Relaxed structures: Fe3Co3Pt2Ni2

One point defect at a time was put into Fe3Co3Pt2Ni2: Fe vacancy (site 2 of 3); Co-on-Pt antisite (next to 8 Ni and 4 Pt). The perfect cell has 40 atoms. Its lattice was held, and the atoms relaxed.

Fe3Co3Pt2Ni2 (P4mm), spin-polarized, relaxed in r2SCAN:
{"group": "P4mm", "cell": {"a": 2.831, "c": 15.086}, "sites": [["Co", "1b", 0.5, 0.5, 0.1221], ["Co", "1b", 0.5, 0.5, 0.3078], ["Co", "1b", 0.5, 0.5, 0.495], ["Fe", "1a", 0, 0, 0.2113], ["Fe", "1a", 0, 0, 0.4005], ["Fe", "1a", 0, 0, 0.5898], ["Ni", "1b", 0.5, 0.5, 0.6754], ["Ni", "1b", 0.5, 0.5, 0.8981], ["Pt", "1a", 0, 0, 0.0095], ["Pt", "1a", 0, 0, 0.7903]]}

A neutral Fe vacancy (site 2 of 3) in Fe3Co3Pt2Ni2 (P4mm), 40-atom cell, spin-polarized, relaxed in PBEsol:
{"group": "I4mm", "cell": {"a": 5.552, "c": 30.457}, "sites": [["Co", "8c", 0.242, 0.242, 0.2545], ["Co", "8c", 0.2462, 0.2462, 0.3448], ["Co", "8c", 0.2484, 0.2484, 0.4365], ["Fe", "2a", 0, 0, 0.2033], ["Fe", "2a", 0, 0, 0.3915], ["Fe", "2a", 0, 0, 0.714], ["Fe", "2a", 0, 0, 0.8001], ["Fe", "2a", 0, 0, 0.8904], ["Fe", "4b", 0, 0.5, 0.2083], ["Fe", "4b", 0, 0.5, 0.2999], ["Fe", "4b", 0, 0.5, 0.3916], ["Ni", "8c", 0.232, 0.232, 0.6634], ["Ni", "8c", 0.2408, 0.2408, 0.0507], ["Pt", "2a", 0, 0, 0.1108], ["Pt", "2a", 0, 0, 0.4955], ["Pt", "2a", 0, 0, 0.6019], ["Pt", "2a", 0, 0, 0.9924], ["Pt", "4b", 0, 0.5, 0.1064], ["Pt", "4b", 0, 0.5, 0.4941]]}

A neutral Fe vacancy (site 2 of 3) in Fe3Co3Pt2Ni2 (P4mm), 40-atom cell, spin-polarized, relaxed in r2SCAN:
{"group": "I4mm", "cell": {"a": 5.661, "c": 30.172}, "sites": [["Co", "8c", 0.2458, 0.2458, 0.2533], ["Co", "8c", 0.2476, 0.2476, 0.4383], ["Co", "8c", 0.2495, 0.2495, 0.3456], ["Fe", "2a", 0, 0, 0.2037], ["Fe", "2a", 0, 0, 0.3918], ["Fe", "2a", 0, 0, 0.7118], ["Fe", "2a", 0, 0, 0.8003], ["Fe", "2a", 0, 0, 0.8923], ["Fe", "4b", 0, 0.5, 0.2071], ["Fe", "4b", 0, 0.5, 0.3], ["Fe", "4b", 0, 0.5, 0.3926], ["Ni", "8c", 0.2346, 0.2346, 0.6626], ["Ni", "8c", 0.2421, 0.2421, 0.0507], ["Pt", "2a", 0, 0, 0.1083], ["Pt", "2a", 0, 0, 0.4965], ["Pt", "2a", 0, 0, 0.6021], ["Pt", "2a", 0, 0, 0.9923], ["Pt", "4b", 0, 0.5, 0.1055], ["Pt", "4b", 0, 0.5, 0.4944]]}

A neutral Co-on-Pt antisite (next to 8 Ni and 4 Pt) in Fe3Co3Pt2Ni2 (P4mm), 40-atom cell, spin-polarized, relaxed in PBEsol:
{"group": "I4mm", "cell": {"a": 5.552, "c": 30.457}, "sites": [["Co", "2a", 0, 0, 0.1018], ["Co", "8c", 0.2461, 0.2461, 0.7526], ["Co", "8c", 0.2468, 0.2468, 0.4378], ["Co", "8c", 0.2495, 0.2495, 0.8462], ["Fe", "2a", 0, 0, 0.2103], ["Fe", "2a", 0, 0, 0.2996], ["Fe", "2a", 0, 0, 0.3927], ["Fe", "2a", 0, 0, 0.7015], ["Fe", "2a", 0, 0, 0.8001], ["Fe", "2a", 0, 0, 0.8944], ["Fe", "4b", 0, 0.5, 0.2055], ["Fe", "4b", 0, 0.5, 0.2996], ["Fe", "4b", 0, 0.5, 0.3935], ["Ni", "8c", 0.2287, 0.2287, 0.1608], ["Ni", "8c", 0.2475, 0.2475, 0.0524], ["Pt", "2a", 0, 0, 0.4959], ["Pt", "2a", 0, 0, 0.6095], ["Pt", "2a", 0, 0, 0.995], ["Pt", "4b", 0, 0.5, 0.1059], ["Pt", "4b", 0, 0.5, 0.4956]]}

A neutral Co-on-Pt antisite (next to 8 Ni and 4 Pt) in Fe3Co3Pt2Ni2 (P4mm), 40-atom cell, spin-polarized, relaxed in r2SCAN:
{"group": "I4mm", "cell": {"a": 5.661, "c": 30.172}, "sites": [["Co", "2a", 0, 0, 0.1013], ["Co", "8c", 0.2474, 0.2474, 0.7517], ["Co", "8c", 0.2482, 0.2482, 0.9397], ["Co", "8c", 0.2498, 0.2498, 0.3461], ["Fe", "2a", 0, 0, 0.2081], ["Fe", "2a", 0, 0, 0.2996], ["Fe", "2a", 0, 0, 0.3949], ["Fe", "2a", 0, 0, 0.7011], ["Fe", "2a", 0, 0, 0.7995], ["Fe", "2a", 0, 0, 0.8943], ["Fe", "4b", 0, 0.5, 0.2038], ["Fe", "4b", 0, 0.5, 0.2994], ["Fe", "4b", 0, 0.5, 0.3946], ["Ni", "8c", 0.2317, 0.2317, 0.1602], ["Ni", "8c", 0.2486, 0.2486, 0.5526], ["Pt", "2a", 0, 0, 0.4949], ["Pt", "2a", 0, 0, 0.6081], ["Pt", "2a", 0, 0, 0.998], ["Pt", "4b", 0, 0.5, 0.1053], ["Pt", "4b", 0, 0.5, 0.4963]]}
